Relaxed structures: InSiTe3

The amount of Mg in InSiTe3 was varied, by putting it in place of one In atom in cells of 30 and 20 atoms. In each cell the atoms and the lattice relaxed.

Mg substituting for In in InSiTe3 (P-31m), 16.7% Mg, relaxed in r2SCAN+D3(BJ) (VASP):
{"group": "R32", "cell": {"a": 12.2, "c": 21.593}, "sites": [["In", "6c", 0, 0, 0.3335], ["In", "9d", 0, 0.6723, 0], ["Mg", "3a", 0, 0, 0], ["Si", "18f", 0.0004, 0.3323, 0.6133], ["Te", "18f", 0.1054, 0.8847, 0.421], ["Te", "18f", 0.1074, 0.8895, 0.088], ["Te", "18f", 0.1086, 0.8881, 0.7552]]}

Mg substituting for In in InSiTe3 (P-31m), 16.7% Mg, relaxed in rev-vdW-DF2 (VASP):
{"group": "R32", "cell": {"a": 12.272, "c": 21.276}, "sites": [["In", "6c", 0, 0, 0.3335], ["In", "9d", 0, 0.6718, 0], ["Mg", "3a", 0, 0, 0], ["Si", "18f", 0.0003, 0.3323, 0.6121], ["Te", "18f", 0.105, 0.8848, 0.4238], ["Te", "18f", 0.1066, 0.8896, 0.0903], ["Te", "18f", 0.1079, 0.8878, 0.7579]]}

Mg substituting for In in InSiTe3 (P-31m), 25% Mg, relaxed in r2SCAN+D3(BJ) (VASP):
{"group": "P312", "cell": {"a": 7.014, "c": 14.472}, "sites": [["In", "1b", 0, 0, 0.5], ["In", "1e", "2/3", "1/3", 0], ["In", "1f", "2/3", "1/3", 0.5], ["Mg", "1a", 0, 0, 0], ["Si", "2h", "1/3", "2/3", 0.0796], ["Si", "2h", "1/3", "2/3", 0.4203], ["Te", "6l", 0.3311, 0.0064, 0.8684], ["Te", "6l", 0.333, 0.0064, 0.3676]]}

Mg substituting for In in InSiTe3 (P-31m), 25% Mg, relaxed in rev-vdW-DF2 (VASP):
{"group": "P312", "cell": {"a": 7.048, "c": 14.28}, "sites": [["In", "1b", 0, 0, 0.5], ["In", "1e", "2/3", "1/3", 0], ["In", "1f", "2/3", "1/3", 0.5], ["Mg", "1a", 0, 0, 0], ["Si", "2h", "1/3", "2/3", 0.0813], ["Si", "2h", "1/3", "2/3", 0.4186], ["Te", "6l", 0.3296, 0.0072, 0.865], ["Te", "6l", 0.3329, 0.0075, 0.3635]]}

Mg substituting for In in InSiTe3 (P-31m), 25% Mg, relaxed in LDA (GPAW):
{"group": "P312", "cell": {"a": 6.904, "c": 13.907}, "sites": [["In", "1b", 0, 0, 0.5], ["In", "1e", "2/3", "1/3", 0], ["In", "1f", "2/3", "1/3", 0.5], ["Mg", "1a", 0, 0, 0], ["Si", "2h", "1/3", "2/3", 0.0826], ["Si", "2h", "1/3", "2/3", 0.4174], ["Te", "6l", 0.3311, 0.0102, 0.8634], ["Te", "6l", 0.3327, 0.01, 0.3624]]}
